AgZnGa2 (Cmcm)

This crystal was built from CuZnGa2 (P21/m) by replacing Cu by Ag.

How was it computed?
r2SCAN: meta-GGA DFT (our DFT code), gave the structure
HSE06: hybrid DFT (our DFT code), relaxed for itself
PBEsol: plane-wave DFT (our DFT code), relaxed for itself
PET-MAD-S 1.6: machine-learned potential, relaxed for itself

Computing times, on virtual CPUs of a shared Intel Xeon server
Method | k-points | One run
r2SCAN (our DFT code) | 11×5×11 | 3.1 min on 1 CPU
PBEsol (our DFT code) | 11×5×11 | 2.1 min on 1 CPU
r2SCAN+SOC (our DFT code) | 11×5×11 | 3.3 min on 2 CPUs
HISS (our DFT code) | 9×4×9 | 1.7 min on 8 CPUs
HSE06 (our DFT code) | 9×4×9 | 94 s on 8 CPUs
PET-MAD-S 1.6 | n/a | under 1 s on 1 CPU
One run is the wall time to compute the 8-atom cell from scratch, at fixed geometry with those k-points, plus any analysis of its bands, orbitals and charges, which differs between methods.

A machine-learned potential finds that this structure, once disturbed, distorts and gains at least 43 meV per atom. HSE06 tends to make a metal's bands too wide and its moments too large, so a GGA is often nearer to measurement. The density of states is a broadened average over interpolated bands, and can be 20% or more from the value at the Fermi level itself.

What does the calculation predict?
Property | r2SCAN | HSE06 | PBEsol | PET-MAD-S 1.6
Formation energy (eV/atom) | 0.111 | 0.073 | 0.054 | 0.092
Volume per atom (Å³) | 17.67 | 18.14 | 17.33 | 17.91
Density of states at E_F (states/eV per atom) | 0.28 | 0.26 | 0.27 | n/a
Highest phonon at Γ (cm⁻¹) | n/a | 199 | 214 | 224

It has no band gap in r2SCAN, and the states at the Fermi level are mainly Ga p. It has none in HISS or HSE06 either. N12 in the program VASP has no result, as it relaxes the parent to another structure.

What is known of its stability?
At 0 K, HSE06 finds almost no stiffness against one strain. In r2SCAN it is unstable against its elements.

Where are the atoms?
The crystal is orthorhombic (Cmcm). Its primitive cell in fractional coordinates:
a, b, c = 3.993, 7.953, 4.879 Å; α, β, γ = 90°, 114.15°, 90°
Ag 0.1907 0.75 0.3813
Ag 0.8093 0.25 0.6187
Zn 0.9023 0.75 0.8046
Zn 0.0977 0.25 0.1954
Ga 0.3611 0.032 0.7221
Ga 0.6389 0.968 0.2779
Ga 0.6389 0.532 0.2779
Ga 0.3611 0.468 0.7221